Relaxed structures: HfSn2SiO8

In HfSn2SiO8, every Sn atom was replaced by Ge or Pb. Each began in the structure of HfSn2SiO8, and the atoms and the lattice relaxed within its symmetry.

HfSn2SiO8 (I-4m2), relaxed in LDA (VASP):
{"group": "I-4m2", "cell": {"a": 6.652, "c": 6.324}, "sites": [["Hf", "2c", 0, 0.5, 0.25], ["O", "8i", 0, 0.1951, 0.28], ["O", "8i", 0, 0.3212, 0.9304], ["Si", "2d", 0, 0.5, 0.75], ["Sn", "2a", 0, 0, 0], ["Sn", "2b", 0, 0, 0.5]]}

HfGe2SiO8 (I-4m2), relaxed in LDA (VASP):
{"group": "I-4m2", "cell": {"a": 6.409, "c": 6.032}, "sites": [["Ge", "2a", 0, 0, 0], ["Ge", "2b", 0, 0, 0.5], ["Hf", "2c", 0, 0.5, 0.25], ["O", "8i", 0, 0.186, 0.2946], ["O", "8i", 0, 0.3111, 0.9346], ["Si", "2d", 0, 0.5, 0.75]]}

HfGe2SiO8 (I-4m2), relaxed in r2SCAN (our DFT code):
{"group": "I-4m2", "cell": {"a": 6.462, "c": 6.061}, "sites": [["Ge", "2a", 0, 0, 0], ["Ge", "2b", 0, 0, 0.5], ["Hf", "2c", 0, 0.5, 0.25], ["O", "8i", 0, 0.1856, 0.2962], ["O", "8i", 0, 0.3109, 0.9313], ["Si", "2d", 0, 0.5, 0.75]]}

HfPb2SiO8 (I-4m2), unstable to distortion according to a learned potential, relaxed in LDA (VASP):
{"group": "I-4m2", "cell": {"a": 6.819, "c": 6.471}, "sites": [["Hf", "2c", 0, 0.5, 0.25], ["O", "8i", 0, 0.2019, 0.2767], ["O", "8i", 0, 0.3283, 0.9302], ["Pb", "2a", 0, 0, 0], ["Pb", "2b", 0, 0, 0.5], ["Si", "2d", 0, 0.5, 0.75]]}

HfPb2SiO8 (I-4m2), unstable to distortion according to a learned potential, relaxed in r2SCAN (our DFT code):
{"group": "I-4m2", "cell": {"a": 6.879, "c": 6.519}, "sites": [["Hf", "2c", 0, 0.5, 0.25], ["O", "8i", 0, 0.2012, 0.2775], ["O", "8i", 0, 0.3279, 0.9261], ["Pb", "2a", 0, 0, 0], ["Pb", "2b", 0, 0, 0.5], ["Si", "2d", 0, 0.5, 0.75]]}

HfPb2SiO8 (I-4m2), held on the lattice of HfSn2SiO8, relaxed in PBEsol (our DFT code):
{"group": "I-4m2", "cell": {"a": 6.721, "c": 6.355}, "sites": [["Hf", "2c", 0, 0.5, 0.25], ["O", "8i", 0, 0.2012, 0.2755], ["O", "8i", 0, 0.3257, 0.9292], ["Pb", "2a", 0, 0, 0], ["Pb", "2b", 0, 0, 0.5], ["Si", "2d", 0, 0.5, 0.75]]}

HfPb2SiO8 (I-4m2), held on the lattice of HfSn2SiO8, relaxed in LDA (VASP):
{"group": "I-4m2", "cell": {"a": 6.653, "c": 6.324}, "sites": [["Hf", "2c", 0, 0.5, 0.25], ["O", "8i", 0, 0.2014, 0.2753], ["O", "8i", 0, 0.3254, 0.9305], ["Pb", "2a", 0, 0, 0], ["Pb", "2b", 0, 0, 0.5], ["Si", "2d", 0, 0.5, 0.75]]}

HfPb2SiO8 (I-4m2), held on the lattice of HfSn2SiO8, relaxed in r2SCAN (our DFT code):
{"group": "I-4m2", "cell": {"a": 6.706, "c": 6.36}, "sites": [["Hf", "2c", 0, 0.5, 0.25], ["O", "8i", 0, 0.2008, 0.276], ["O", "8i", 0, 0.3248, 0.9265], ["Pb", "2a", 0, 0, 0], ["Pb", "2b", 0, 0, 0.5], ["Si", "2d", 0, 0.5, 0.75]]}
